Relaxed structures from a DFT study of Ce on Al's site in AlN (P63mc)

They can include metastable forms and reference structures, such as a clean host or a free molecule. Learned potentials proposed many of the starting structures, and made any amorphous part.

A periodic cell (Al31CeN32, charge +1), relaxed in r2SCAN:
64
Lattice="7.7677 2.6908 -4.9791 -1.5535 8.0724 -4.9791 7.7677 2.6908 4.9791" pbc="T T T"
N 4.662 9.892 -8.062
N 7.774 9.88 -8.056
Al 3.121 8.967 -7.466
Al 6.211 8.993 -7.471
N 7.758 6.543 -5.666
N 4.689 6.262 -5.558
N 3.168 8.955 -5.575
N 6.207 9.026 -5.58
N 9.342 9.008 -5.576
N 10.852 11.621 -5.576
Ce 7.769 4.483 -5.035
Al 3.122 7.166 -4.987
Al 6.178 7.265 -4.974
Al 9.345 7.25 -4.979
Al 4.671 9.869 -4.964
Al 7.777 9.851 -4.973
Al 10.877 9.864 -4.968
Al 12.376 12.498 -4.979
N 1.577 4.502 -3.086
N 4.665 4.48 -3.071
N 10.864 4.471 -3.077
N 3.111 7.172 -3.096
N 6.218 7.172 -3.071
N 9.297 7.159 -3.083
N 12.38 7.193 -3.092
N 4.656 9.836 -3.086
N 7.772 9.828 -3.09
N 10.872 9.867 -3.07
N 13.941 9.898 -3.091
N 7.764 4.486 -2.818
Al 3.103 3.584 -2.484
Al 1.57 6.287 -2.488
Al 4.656 6.279 -2.497
Al 10.852 6.268 -2.491
Al 3.106 8.949 -2.488
Al 6.214 8.973 -2.485
Al 9.33 8.957 -2.487
Al 12.422 8.972 -2.482
Al 6.175 3.574 -2.39
Al 9.353 3.568 -2.385
Al 7.758 6.318 -2.389
N 1.789 0.76 -0.687
N 13.748 6.153 -0.686
N 3.082 3.57 -0.581
N 4.652 6.282 -0.599
N 10.822 6.255 -0.6
N 9.364 8.922 -0.596
N 6.216 8.997 -0.583
N 6.182 3.596 -0.504
N 9.326 3.584 -0.5
N 7.743 6.301 -0.503
Al 3.2 1.773 0.002
Al 4.623 4.505 0.008
Al 7.758 4.49 0.033
Al 10.893 4.483 0.006
Al 6.176 7.196 0.008
Al 9.323 7.163 0.015
Al 12.333 7.161 0.005
Al 7.83 9.794 0.002
N 10.908 4.498 1.889
N 7.761 4.489 2.016
Al 9.39 3.546 2.413
Al 6.135 3.554 2.417
Al 7.756 6.364 2.416

A periodic cell (Al31CeN32, charge -1, atomic moments summing to 1.4 μB), relaxed in r2SCAN:
64
Lattice="7.7677 2.6908 -4.9791 -1.5535 8.0724 -4.9791 7.7677 2.6908 4.9791" pbc="T T T"
N 4.65 9.881 -8.041
N 7.792 9.859 -8.022
Al 6.21 8.992 -7.463
Al 3.105 8.974 -7.446
N 7.744 6.625 -5.717
N 4.654 6.282 -5.56
N 3.145 8.975 -5.555
N 6.19 9.036 -5.577
N 9.367 8.985 -5.558
N 10.882 11.611 -5.559
Ce 7.773 4.48 -5.007
Al 0.008 7.153 -4.968
Al 3.091 7.184 -4.98
Al 9.331 7.191 -4.974
Al 6.186 7.255 -4.995
Al 7.788 9.828 -4.982
Al 4.655 9.871 -4.962
Al 10.882 9.861 -4.957
Al 12.417 12.539 -4.974
N 1.587 4.497 -3.095
N 4.675 4.483 -3.086
N 3.116 7.169 -3.084
N 6.223 7.163 -3.085
N 9.302 7.176 -3.062
N 12.374 7.202 -3.101
N 4.665 9.83 -3.095
N 7.768 9.819 -3.111
N 10.863 9.872 -3.058
N 13.932 9.898 -3.102
N 10.891 4.466 -3.043
N 7.772 4.481 -2.668
Al 3.114 3.586 -2.494
Al 1.578 6.268 -2.467
Al 4.666 6.274 -2.5
Al 10.852 6.269 -2.484
Al 3.127 8.951 -2.468
Al 6.218 8.963 -2.494
Al 9.315 8.967 -2.467
Al 12.415 8.976 -2.479
Al 6.189 3.573 -2.385
Al 9.355 3.566 -2.377
Al 7.766 6.306 -2.386
N 1.853 0.724 -0.76
N 13.669 6.124 -0.737
N 3.119 3.598 -0.608
N 4.656 6.28 -0.603
N 10.804 6.264 -0.597
N 9.335 8.933 -0.576
N 6.21 8.953 -0.608
N 6.167 3.587 -0.498
N 9.365 3.561 -0.492
N 7.744 6.318 -0.499
Al 3.131 1.797 0.011
Al 4.63 4.507 0.006
Al 7.769 4.483 -0.033
Al 10.916 4.484 -0.003
Al 6.179 7.19 0.005
Al 9.314 7.177 0.017
Al 12.344 7.158 -0.016
N 7.759 4.488 1.944
N 10.915 4.507 1.867
Al 6.143 3.557 2.418
Al 9.384 3.551 2.402
Al 7.758 6.354 2.418

A periodic cell (Al31CeN32, charge -3, atomic moments summing to 1.3 μB), relaxed in r2SCAN:
64
Lattice="7.7677 2.6908 -4.9791 -1.5535 8.0724 -4.9791 7.7677 2.6908 4.9791" pbc="T T T"
N 4.659 9.867 -8.031
N 7.779 9.862 -8.04
Al 6.214 8.989 -7.453
Al 3.136 8.941 -7.433
N 7.764 6.75 -5.603
N 9.395 9.015 -5.555
N 6.184 9.06 -5.564
N 10.871 11.572 -5.555
N 4.625 6.298 -5.479
N 3.182 8.981 -5.543
Ce 7.746 4.495 -5.248
Al 3.078 7.191 -4.963
Al 7.799 9.84 -4.993
Al 9.351 7.243 -4.947
Al 6.171 7.27 -4.944
Al 10.911 9.844 -4.914
Al 4.668 9.922 -4.938
Al 12.384 12.497 -4.947
N 1.516 4.475 -3.073
N 10.883 4.476 -3.061
N 3.083 7.189 -3.071
N 9.319 7.175 -3.053
N 12.338 7.154 -3.147
N 7.813 9.806 -3.119
N 4.65 9.901 -3.074
N 13.954 9.954 -3.147
N 4.602 4.49 -3.04
N 6.18 7.222 -3.041
N 10.937 9.829 -3.014
N 7.745 4.497 -2.816
Al 3.036 3.552 -2.479
Al 6.174 3.59 -2.462
Al 9.325 3.584 -2.466
Al 1.552 6.252 -2.462
Al 4.636 6.292 -2.491
Al 7.744 6.31 -2.462
Al 10.858 6.268 -2.473
Al 3.129 8.982 -2.462
Al 6.209 9.047 -2.479
Al 9.359 8.956 -2.453
Al 12.601 8.869 -2.396
N 1.935 0.677 -0.728
N 3.089 3.578 -0.592
N 6.169 3.601 -0.58
N 9.376 3.555 -0.594
N 13.568 6.045 -0.623
N 4.662 6.276 -0.601
N 7.732 6.309 -0.581
N 10.778 6.258 -0.585
N 9.347 8.898 -0.564
N 6.212 8.986 -0.592
Al 7.787 4.473 -0.086
Al 3.171 1.782 0.011
Al 4.633 4.487 -0.013
Al 10.912 4.47 -0.013
Al 9.275 7.141 0.041
Al 6.196 7.195 -0.014
Al 12.322 7.164 0.036
Al 7.807 9.817 0.01
N 7.874 4.426 1.76
N 10.948 4.474 1.861
Al 9.39 3.546 2.425
Al 6.197 3.732 2.531
Al 7.631 6.221 2.53

A periodic cell (Al31CeN32, charge -3, atomic moments summing to 2.1 μB), relaxed in r2SCAN:
64
Lattice="7.7677 2.6908 -4.9791 -1.5535 8.0724 -4.9791 7.7677 2.6908 4.9791" pbc="T T T"
N 7.784 9.845 -8.023
N 4.647 9.853 -8.019
Al 3.108 8.957 -7.431
Al 6.211 8.974 -7.448
N 7.74 6.756 -5.669
N 0.407 8.738 -5.734
N 6.178 9.061 -5.566
N 4.62 6.301 -5.524
N 3.171 8.982 -5.542
N 9.393 8.993 -5.548
N 10.89 11.586 -5.548
Ce 7.829 4.446 -5.17
Al 3.07 7.195 -4.965
Al 6.17 7.262 -4.969
Al 7.797 9.829 -4.998
Al 4.661 9.909 -4.951
Al 9.327 7.191 -4.943
Al 10.899 9.852 -4.932
Al 12.42 12.544 -4.942
N 1.545 4.484 -3.087
N 4.626 4.488 -3.061
N 3.095 7.182 -3.072
N 6.193 7.203 -3.063
N 12.377 7.188 -3.116
N 7.794 9.814 -3.128
N 4.654 9.873 -3.088
N 13.942 9.904 -3.117
N 10.897 4.48 -3.045
N 9.325 7.191 -3.041
N 10.899 9.851 -3.031
N 7.746 4.496 -2.745
Al 3.061 3.56 -2.481
Al 9.328 3.581 -2.455
Al 1.563 6.252 -2.452
Al 4.651 6.284 -2.491
Al 7.757 6.307 -2.451
Al 10.869 6.278 -2.468
Al 3.133 8.974 -2.452
Al 6.214 9.024 -2.48
Al 9.331 8.972 -2.451
Al 6.183 3.581 -2.45
Al 12.485 8.935 -2.439
N 13.55 6.064 -0.686
N 3.116 3.598 -0.593
N 6.165 3.596 -0.559
N 9.377 3.555 -0.566
N 4.659 6.276 -0.599
N 7.734 6.315 -0.561
N 10.774 6.264 -0.586
N 6.208 8.949 -0.594
N 9.337 8.909 -0.561
Al 7.779 4.478 -0.09
Al 3.161 1.799 0.019
Al 4.643 4.498 0.002
Al 10.92 4.476 -0.018
Al 6.191 7.179 0.001
Al 9.282 7.154 0.028
Al 12.328 7.169 0.012
Al 7.783 9.822 0.019
N 7.806 4.467 1.804
N 10.93 4.487 1.853
Al 9.37 3.556 2.419
Al 6.195 3.633 2.508
Al 7.715 6.275 2.504

A periodic cell (Al31CeN32, charge -2, atomic moments summing to 1.7 μB), relaxed in r2SCAN:
64
Lattice="7.7677 2.6908 -4.9791 -1.5535 8.0724 -4.9791 7.7677 2.6908 4.9791" pbc="T T T"
N 4.657 9.865 -8.041
N 7.779 9.856 -8.032
Al 6.213 8.977 -7.453
Al 3.113 8.962 -7.444
N 7.752 6.714 -5.651
N 3.182 8.971 -5.557
N 9.377 9.012 -5.56
N 6.19 9.051 -5.569
N 10.865 11.588 -5.56
N 4.65 6.283 -5.532
Ce 7.766 4.483 -5.214
Al 3.092 7.183 -4.976
Al 9.341 7.235 -4.96
Al 6.177 7.269 -4.956
Al 7.789 9.848 -4.985
Al 4.669 9.899 -4.96
Al 12.386 12.51 -4.959
Al 10.893 9.854 -4.94
N 1.558 4.499 -3.093
N 4.624 4.484 -3.051
N 10.888 4.478 -3.053
N 3.1 7.178 -3.082
N 6.196 7.206 -3.051
N 9.319 7.177 -3.062
N 12.387 7.184 -3.103
N 7.79 9.828 -3.112
N 4.649 9.853 -3.094
N 13.952 9.897 -3.104
N 10.895 9.854 -3.042
N 7.758 4.489 -2.803
Al -0.018 3.612 -2.494
Al 3.06 3.558 -2.468
Al 1.565 6.268 -2.467
Al 4.651 6.283 -2.488
Al 10.867 6.274 -2.473
Al 12.469 8.945 -2.451
Al 3.121 8.964 -2.466
Al 6.216 9.025 -2.468
Al 9.33 8.965 -2.465
Al 6.186 3.585 -2.446
Al 9.33 3.582 -2.439
Al 7.755 6.302 -2.446
N 1.933 0.679 -0.694
N 13.592 6.073 -0.672
N 3.104 3.587 -0.573
N 6.171 3.596 -0.559
N 9.354 3.568 -0.557
N 4.659 6.278 -0.593
N 7.738 6.311 -0.559
N 10.789 6.258 -0.589
N 9.355 8.902 -0.578
N 6.212 8.969 -0.573
Al 3.182 1.781 0.018
Al 4.643 4.497 0.006
Al 7.767 4.484 -0.05
Al 10.9 4.474 -0.005
Al 6.193 7.182 0.006
Al 9.295 7.151 0.019
Al 12.326 7.16 0.024
Al 7.814 9.808 0.017
N 7.776 4.482 1.838
N 10.918 4.483 1.868
Al 6.185 3.589 2.487
Al 9.356 3.565 2.461

A periodic cell (Al31CeN32, atomic moments summing to 0.9 μB), relaxed in r2SCAN:
64
Lattice="7.7677 2.6908 -4.9791 -1.5535 8.0724 -4.9791 7.7677 2.6908 4.9791" pbc="T T T"
N 4.658 9.894 -8.06
N 7.774 9.879 -8.051
Al 3.117 8.97 -7.46
Al 6.208 8.994 -7.466
N 7.754 6.593 -5.692
N 4.672 6.269 -5.557
N 3.168 8.958 -5.57
N 6.199 9.033 -5.577
N 9.349 9.008 -5.571
N 10.853 11.614 -5.571
Ce 7.766 4.485 -4.983
Al 3.113 7.17 -4.984
Al 9.328 7.24 -4.986
Al 6.187 7.258 -4.985
Al 7.777 9.843 -4.968
Al 4.665 9.868 -4.956
Al 10.875 9.864 -4.964
Al 12.374 12.515 -4.986
N 1.579 4.503 -3.086
N 4.666 4.48 -3.072
N 10.865 4.47 -3.072
N 3.11 7.172 -3.091
N 6.219 7.17 -3.072
N 9.294 7.16 -3.08
N 12.373 7.197 -3.091
N 4.656 9.832 -3.086
N 7.768 9.822 -3.093
N 10.867 9.869 -3.067
N 13.934 9.9 -3.091
N 7.764 4.484 -2.69
Al 3.103 3.586 -2.483
Al 1.566 6.284 -2.482
Al 4.658 6.277 -2.496
Al 10.849 6.268 -2.487
Al 3.107 8.952 -2.482
Al 6.212 8.97 -2.483
Al 9.324 8.957 -2.481
Al 12.417 8.973 -2.477
Al 6.175 3.576 -2.37
Al 9.351 3.568 -2.366
Al 7.757 6.314 -2.371
N 1.829 0.736 -0.716
N 13.701 6.13 -0.713
N 3.086 3.578 -0.583
N 4.65 6.282 -0.598
N 10.81 6.257 -0.597
N 9.359 8.919 -0.591
N 6.211 8.99 -0.583
N 6.161 3.587 -0.49
N 9.345 3.571 -0.487
N 7.74 6.321 -0.49
Al 3.183 1.768 -0.005
Al 4.617 4.505 0.015
Al 7.757 4.489 -0.008
Al 10.897 4.484 0.011
Al 6.173 7.2 0.015
Al 9.32 7.167 0.023
Al 12.341 7.154 -0.005
Al 7.826 9.811 -0.005
N 10.912 4.503 1.886
N 7.759 4.487 1.971
Al 9.384 3.549 2.418
Al 6.138 3.556 2.423
Al 7.755 6.356 2.423

A periodic cell (Al77CeN78, charge +1), relaxed in r2SCAN:
156
Lattice="10.8748 2.6908 4.9791 6.2141 5.3816 -9.9581 -1.5535 8.0724 9.9581" pbc="T T T"
Al 7.805 6.26 -7.364
N 10.861 6.275 -5.553
N 4.64 6.268 -5.5
N 7.784 6.271 -5.494
Al 6.211 7.179 -4.964
Al 12.408 7.167 -4.964
Al 4.662 4.476 -4.942
Al 7.766 4.48 -4.933
Al 9.329 7.18 -4.935
N 6.216 7.178 -3.062
N 12.425 7.174 -3.06
N 15.533 7.189 -3.072
N 7.777 9.86 -3.056
N 10.873 9.868 -3.067
N 13.987 9.862 -3.074
N 4.664 4.482 -3.05
N 7.772 4.478 -3.039
N 9.334 7.174 -3.042
Al 3.11 3.588 -2.484
Al 6.215 3.581 -2.47
Al 4.663 6.284 -2.478
Al 7.767 6.282 -2.479
Al 10.879 6.271 -2.456
Al 13.978 6.275 -2.478
Al 6.216 8.969 -2.476
Al 9.328 8.969 -2.468
Al 12.421 8.97 -2.476
Al 15.494 8.95 -2.39
N 3.087 3.577 -0.576
N 6.207 3.582 -0.575
N 4.66 6.281 -0.577
N 7.762 6.284 -0.584
N 13.991 6.281 -0.586
N 6.213 8.973 -0.575
N 9.335 8.963 -0.576
N 12.432 8.976 -0.582
N 7.812 11.614 -0.582
N 4.664 11.692 -0.574
N 10.891 11.654 -0.582
N 13.99 11.659 -0.579
N 10.882 6.27 -0.544
Al 3.208 1.78 0.011
Al 4.657 4.489 0.008
Al 7.751 4.495 -0.005
Al 1.589 4.577 0.01
Al 3.126 7.204 0.015
Al 6.211 7.179 0.011
Al 9.312 7.178 -0.004
Al 12.447 7.186 -0.002
Al 7.782 9.841 0.015
Al 4.667 9.877 0.014
Al 10.88 9.866 0.014
Al 13.972 9.875 0.036
Al 6.282 12.483 0.013
Al 9.345 12.546 0.011
Al 12.436 12.553 0.012
Al 10.879 4.482 0.052
N 3.1 1.787 1.909
N 1.539 4.484 1.905
N 4.64 4.484 1.906
N 7.73 4.497 1.885
N 3.112 7.182 1.911
N 6.208 7.181 1.912
N 9.293 7.197 1.887
N 12.455 7.2 1.888
N 4.662 9.882 1.912
N 7.76 9.874 1.912
N 10.872 9.866 1.914
N 13.984 9.88 1.926
N 12.425 12.55 1.91
N 6.217 12.572 1.909
N 9.321 12.558 1.912
N 15.533 12.562 1.93
N 10.876 4.485 2.026
N -0.001 1.796 2.159
Al 9.241 3.547 2.424
Al 10.874 6.369 2.426
Al 3.094 3.585 2.503
Al 6.188 3.587 2.496
Al 1.561 6.288 2.5
Al 4.658 6.279 2.499
Al 7.759 6.283 2.488
Al 3.113 8.974 2.499
Al 6.211 8.975 2.501
Al 9.312 8.988 2.5
Al 12.434 8.99 2.503
Al 4.661 11.671 2.506
Al 7.772 11.662 2.509
Al 10.872 11.659 2.505
Al 13.98 11.669 2.513
Al 9.326 14.346 2.509
Al 12.419 14.335 2.5
N 9.082 3.456 4.301
N 10.873 6.552 4.302
N 3.086 3.583 4.402
N 6.148 3.577 4.395
N 1.566 6.277 4.395
N 4.663 6.277 4.398
N 7.784 6.269 4.398
N 3.117 8.969 4.394
N 6.216 8.971 4.401
N 9.296 9.028 4.399
N 12.448 9.031 4.401
N 4.662 11.667 4.406
N 7.756 11.676 4.407
N 10.86 11.664 4.404
N 13.987 11.683 4.411
N 12.387 14.308 4.4
N -0.004 3.613 4.456
Ce 10.878 4.484 4.934
Al 1.556 4.493 5.014
Al 4.626 4.488 4.994
Al 7.666 4.473 4.987
Al 3.114 7.179 4.987
Al 6.213 7.177 4.986
Al 9.281 7.266 4.987
Al 1.572 9.871 4.971
Al 4.665 9.868 4.988
Al 7.749 9.894 5
Al 10.87 9.884 4.995
Al 12.412 12.536 5.002
Al 9.313 12.559 5.003
Al 13.921 15.175 4.99
N 0.011 7.142 6.864
N 3.114 7.176 6.888
N 6.224 7.172 6.884
N 9.328 7.176 6.883
N 1.589 9.878 6.861
N 4.674 9.867 6.884
N 7.769 9.874 6.9
N 10.877 9.871 6.898
N 9.322 12.556 6.906
N 12.424 12.553 6.902
Al 0.081 8.925 7.403
Al 1.572 6.266 7.479
Al 4.668 6.279 7.479
Al 7.772 6.278 7.481
Al 3.132 8.967 7.474
Al 6.219 8.966 7.476
Al 9.322 8.978 7.48
Al 7.774 11.663 7.505
Al 10.871 11.662 7.499
Al 10.871 6.326 7.567
N 0.242 8.834 9.28
N 3.172 8.958 9.373
N 6.229 8.963 9.372
N 9.327 8.963 9.373
N 7.774 11.664 9.416
N 10.873 11.66 9.411
Al 9.312 7.182 9.997
Al 10.883 9.848 9.954
Al 4.694 9.864 9.974
Al 7.775 9.851 9.955
N 7.764 9.836 11.845
N 4.662 9.866 11.873
Al 9.324 8.971 12.456

A periodic cell (Al77CeN78, charge -1, atomic moments summing to 1.4 μB), relaxed in r2SCAN:
156
Lattice="10.8748 2.6908 4.9791 6.2141 5.3816 -9.9581 -1.5535 8.0724 9.9581" pbc="T T T"
N 6.212 7.177 -7.638
Al 7.803 6.264 -7.359
N 4.611 6.257 -5.485
N 7.809 6.26 -5.475
N 10.883 6.271 -5.544
Al 6.21 7.182 -5.035
Al 12.433 7.171 -4.972
Al 4.654 4.471 -4.947
Al 7.771 4.477 -4.938
Al 9.342 7.179 -4.941
N 4.671 4.48 -3.061
N 6.214 7.18 -3.097
N 12.428 7.178 -3.066
N 15.529 7.176 -3.055
N 7.777 9.871 -3.05
N 10.868 9.877 -3.066
N 13.981 9.862 -3.072
N 7.77 4.473 -3.046
N 9.336 7.182 -3.047
Al 3.113 3.588 -2.489
Al 6.213 3.579 -2.472
Al 4.669 6.284 -2.497
Al 7.761 6.286 -2.506
Al 10.881 6.275 -2.47
Al 13.981 6.273 -2.487
Al 6.214 8.965 -2.494
Al 9.324 8.976 -2.468
Al 12.421 8.976 -2.482
Al 15.503 8.95 -2.385
N 3.134 3.606 -0.598
N 6.221 3.583 -0.58
N 4.675 6.284 -0.589
N 7.765 6.284 -0.608
N 10.882 6.272 -0.568
N 13.984 6.276 -0.597
N 6.22 8.96 -0.586
N 9.331 8.965 -0.579
N 12.421 8.98 -0.587
N 4.663 11.638 -0.595
N 7.791 11.613 -0.563
N 10.877 11.66 -0.572
N 13.98 11.659 -0.579
Al 3.143 1.804 0.021
Al 1.578 4.515 0.013
Al 4.672 4.492 0.002
Al 7.76 4.498 -0.016
Al 10.879 4.484 0.039
Al 3.131 7.186 0.01
Al 6.22 7.175 0.004
Al 9.313 7.175 -0.016
Al 12.443 7.185 -0.011
Al 7.775 9.845 0.014
Al 4.67 9.862 0.004
Al 10.872 9.867 0.017
Al 13.961 9.872 0.04
Al 6.231 12.527 0.019
Al 9.318 12.563 0.014
Al 12.427 12.557 0.014
N 3.126 1.783 1.941
N 1.548 4.495 1.926
N 4.648 4.486 1.905
N 7.731 4.503 1.865
N 3.118 7.182 1.909
N 6.208 7.181 1.908
N 9.29 7.193 1.864
N 12.46 7.196 1.867
N 4.665 9.876 1.907
N 7.765 9.865 1.913
N 10.876 9.859 1.918
N 13.976 9.876 1.928
N 6.232 12.557 1.937
N 9.329 12.553 1.92
N 12.427 12.55 1.913
N 15.525 12.555 1.922
N 10.872 4.485 1.966
Al 9.251 3.55 2.436
Al 10.876 6.356 2.435
Al 3.096 3.583 2.505
Al 6.201 3.591 2.502
Al 1.564 6.287 2.497
Al 4.66 6.277 2.5
Al 7.764 6.281 2.486
Al 3.117 8.972 2.494
Al 6.213 8.974 2.5
Al 9.315 8.972 2.503
Al 12.435 8.969 2.519
Al 4.666 11.673 2.503
Al 7.777 11.655 2.511
Al 10.877 11.654 2.506
Al 13.979 11.663 2.515
Al 9.34 14.346 2.515
Al 12.439 14.342 2.516
N 9.006 3.422 4.257
N 10.862 6.628 4.256
N 3.081 3.588 4.41
N 6.131 3.586 4.4
N 1.567 6.288 4.393
N 4.651 6.284 4.402
N 7.758 6.281 4.394
N 3.115 8.971 4.387
N 6.207 8.975 4.402
N 9.283 9.033 4.401
N 12.462 9.011 4.413
N 4.661 11.665 4.408
N 7.764 11.671 4.412
N 10.869 11.65 4.404
N 13.989 11.664 4.411
N 12.409 14.296 4.413
N -0.008 3.644 4.472
Al 1.553 4.505 5.019
Al 4.62 4.492 4.995
Al 7.682 4.467 4.975
Ce 10.886 4.478 4.966
Al 3.105 7.188 4.997
Al 6.205 7.18 4.987
Al 9.293 7.251 4.973
Al 1.566 9.871 4.964
Al 4.656 9.87 4.99
Al 7.747 9.892 4.997
Al 10.877 9.86 4.986
Al 12.421 12.53 4.999
Al 9.323 12.553 4.998
Al 13.965 15.21 4.991
N 0.004 7.137 6.84
N 1.589 9.883 6.838
N 3.104 7.184 6.899
N 6.214 7.174 6.887
N 9.323 7.173 6.883
N 4.665 9.864 6.886
N 7.763 9.871 6.896
N 10.875 9.865 6.89
N 12.426 12.545 6.898
N 9.323 12.555 6.898
Al 0.069 8.93 7.408
Al 1.552 6.28 7.501
Al 4.658 6.285 7.488
Al 7.771 6.275 7.477
Al 3.11 8.979 7.497
Al 6.212 8.967 7.478
Al 9.319 8.968 7.469
Al 7.772 11.661 7.493
Al 10.872 11.656 7.485
Al 10.877 6.317 7.572
N 0.307 8.796 9.218
N 3.164 8.979 9.395
N 6.225 8.964 9.371
N 9.32 8.966 9.358
N 7.775 11.664 9.393
N 10.873 11.658 9.388
Al 10.877 9.849 9.944
Al 7.774 9.855 9.948
Al 9.305 7.188 9.994
Al 4.689 9.868 9.982
N 7.77 9.832 11.826
N 4.679 9.867 11.883
Al 9.325 8.968 12.451

A periodic cell (Al77CeN78, atomic moments summing to 0.9 μB), relaxed in r2SCAN:
156
Lattice="10.8748 2.6908 4.9791 6.2141 5.3816 -9.9581 -1.5535 8.0724 9.9581" pbc="T T T"
N 6.211 7.176 -7.669
Al 7.801 6.262 -7.346
N 4.619 6.257 -5.477
N 7.798 6.262 -5.472
N 10.865 6.275 -5.55
Al 6.208 7.18 -5.001
Al 12.414 7.168 -4.966
Al 4.654 4.47 -4.932
Al 7.766 4.477 -4.927
Al 9.333 7.18 -4.93
N 6.212 7.179 -3.077
N 12.426 7.175 -3.061
N 15.531 7.187 -3.066
N 10.871 9.87 -3.065
N 13.985 9.859 -3.068
N 4.664 4.477 -3.042
N 7.769 4.473 -3.035
N 9.335 7.177 -3.039
N 7.778 9.863 -3.048
Al 3.105 3.584 -2.478
Al 6.213 3.577 -2.465
Al 4.664 6.284 -2.484
Al 7.762 6.284 -2.49
Al 10.88 6.272 -2.457
Al 13.98 6.276 -2.479
Al 6.214 8.966 -2.482
Al 9.327 8.971 -2.463
Al 12.421 8.971 -2.476
Al 15.497 8.951 -2.37
N 3.09 3.578 -0.571
N 6.209 3.581 -0.572
N 4.664 6.279 -0.578
N 7.761 6.284 -0.592
N 10.883 6.269 -0.552
N 13.988 6.276 -0.588
N 6.214 8.968 -0.576
N 9.334 8.959 -0.574
N 12.427 8.976 -0.581
N 7.815 11.603 -0.573
N 4.666 11.686 -0.571
N 10.89 11.652 -0.576
N 13.989 11.658 -0.574
Al 3.203 1.769 0.008
Al 4.657 4.486 0.009
Al 7.753 4.496 -0.006
Al 3.133 7.205 0.017
Al 6.213 7.176 0.011
Al 9.313 7.172 -0.006
Al 12.445 7.184 -0.002
Al 7.781 9.836 0.017
Al 4.67 9.88 0.014
Al 10.876 9.863 0.018
Al 13.965 9.873 0.045
Al 6.283 12.498 0.011
Al 9.341 12.547 0.012
Al 12.435 12.553 0.015
Al 10.88 4.482 0.054
N 3.102 1.787 1.916
N 1.54 4.483 1.91
N 4.642 4.484 1.908
N 7.73 4.5 1.878
N 3.114 7.181 1.914
N 6.208 7.18 1.914
N 9.291 7.196 1.879
N 12.459 7.2 1.882
N 4.662 9.881 1.914
N 7.76 9.872 1.914
N 10.872 9.864 1.918
N 13.979 9.882 1.933
N 12.424 12.55 1.913
N 6.217 12.573 1.916
N 9.321 12.557 1.916
N 15.527 12.563 1.937
N 10.877 4.486 1.998
Al 9.246 3.549 2.442
Al 10.875 6.365 2.44
Al 3.094 3.585 2.504
Al 6.194 3.59 2.502
Al 1.561 6.285 2.5
Al 4.659 6.278 2.502
Al 7.763 6.281 2.49
Al 3.113 8.973 2.5
Al 6.211 8.974 2.503
Al 9.311 8.981 2.504
Al 12.433 8.984 2.511
Al 4.661 11.674 2.506
Al 7.768 11.662 2.509
Al 10.872 11.658 2.507
Al 13.979 11.669 2.52
Al 9.326 14.349 2.511
Al 12.425 14.338 2.51
N 9.029 3.426 4.279
N 10.874 6.617 4.278
N 3.079 3.583 4.407
N 6.134 3.58 4.4
N 1.567 6.28 4.396
N 4.659 6.279 4.402
N 7.777 6.271 4.401
N 3.115 8.97 4.394
N 6.212 8.971 4.404
N 9.286 9.037 4.402
N 12.457 9.042 4.407
N 4.659 11.668 4.41
N 7.754 11.675 4.408
N 10.859 11.66 4.406
N 13.99 11.683 4.416
N 12.388 14.296 4.407
N -0.008 3.635 4.479
Al 1.554 4.499 5.024
Al 4.62 4.488 4.996
Al 7.673 4.462 4.983
Ce 10.877 4.487 4.973
Al 3.111 7.182 4.992
Al 6.213 7.176 4.989
Al 9.293 7.265 4.979
Al 12.452 7.269 4.985
Al 1.567 9.869 4.973
Al 4.661 9.869 4.99
Al 7.746 9.896 5
Al 10.869 9.879 4.993
Al 12.412 12.531 5.005
Al 9.313 12.558 5.001
Al 13.923 15.19 4.988
N 0.009 7.139 6.859
N 3.112 7.177 6.893
N 6.221 7.171 6.888
N 9.328 7.171 6.884
N 1.589 9.878 6.857
N 4.673 9.864 6.886
N 7.768 9.872 6.9
N 10.876 9.867 6.896
N 9.321 12.555 6.903
N 12.424 12.55 6.904
Al 0.076 8.926 7.421
Al 1.566 6.27 7.49
Al 4.665 6.279 7.484
Al 7.773 6.274 7.482
Al 3.126 8.97 7.482
Al 6.219 8.965 7.479
Al 9.321 8.97 7.478
Al 7.773 11.661 7.504
Al 10.87 11.658 7.496
Al 10.871 6.321 7.586
N 0.295 8.805 9.259
N 3.187 8.959 9.381
N 6.233 8.962 9.374
N 9.325 8.965 9.369
N 7.774 11.664 9.409
N 10.873 11.657 9.402
Al 9.307 7.189 10.005
Al 10.881 9.848 9.955
Al 4.7 9.865 9.98
Al 7.778 9.854 9.957
N 7.765 9.833 11.841
N 4.666 9.867 11.88
Al 9.324 8.976 12.461
